Trigonal TiTa2Co9 from first principles

The starting structure is that of TaCo3 (P3m1), with 1/3 of the Ta replaced by Ti in one ordered arrangement.

The geometry is from PBEsol (VASP, 450 eV cutoff) under symmetry constraints. Values from the machine-learned potential SevenNet-0 follow a separate relaxation.

Computing times, on virtual CPUs of a shared server
Method | k-points | One run
PBEsol (VASP) | 8×8×5 | 3.1 min on 6 CPUs
r2SCAN+rVV10 (VASP) | 8×8×5 | 8.4 min on 16 CPUs
SevenNet-0 | n/a | under 1 s on 1 CPU
One run is the wall time to compute the 12-atom cell from scratch, at fixed geometry with those k-points, plus any analysis of its bands, orbitals and charges, which differs between methods.

The density of states is a broadened average over interpolated bands, and can be 20% or more from the value at the Fermi level itself. The spins were started parallel, and another order may lie lower. The k-mesh alone can make changes of about 3% in the density of states, so its trend here is hardly resolved.

Formation energy (eV/atom): PBEsol gives −0.200, SevenNet-0 gives −0.187
Bulk modulus (GPa): SevenNet-0 gives 196
Density of states within 0.4 eV of E_F (states/eV per atom): PBEsol gives 1.37

At 0 K, SevenNet-0 finds no imaginary vibration in a supercell of 48 atoms.

The crystal is trigonal (P3m1). Its primitive cell in extended XYZ format, in Å:
12
Lattice="4.6362 0 0 -2.3181 4.0151 0 0 0 7.5359" pbc="T T T"
Ti 0 0 3.427
Co 2.318 1.338 3.77
Co 2.318 1.338 0.027
Co 2.318 2.694 5.64
Co 3.492 0.661 5.64
Co 1.144 0.661 5.64
Co 0 3.982 1.904
Co 1.131 2.024 1.904
Co -1.131 2.024 1.904
Co 0 2.677 4.201
Ta 0 0 0.556
Ta 0 2.677 6.838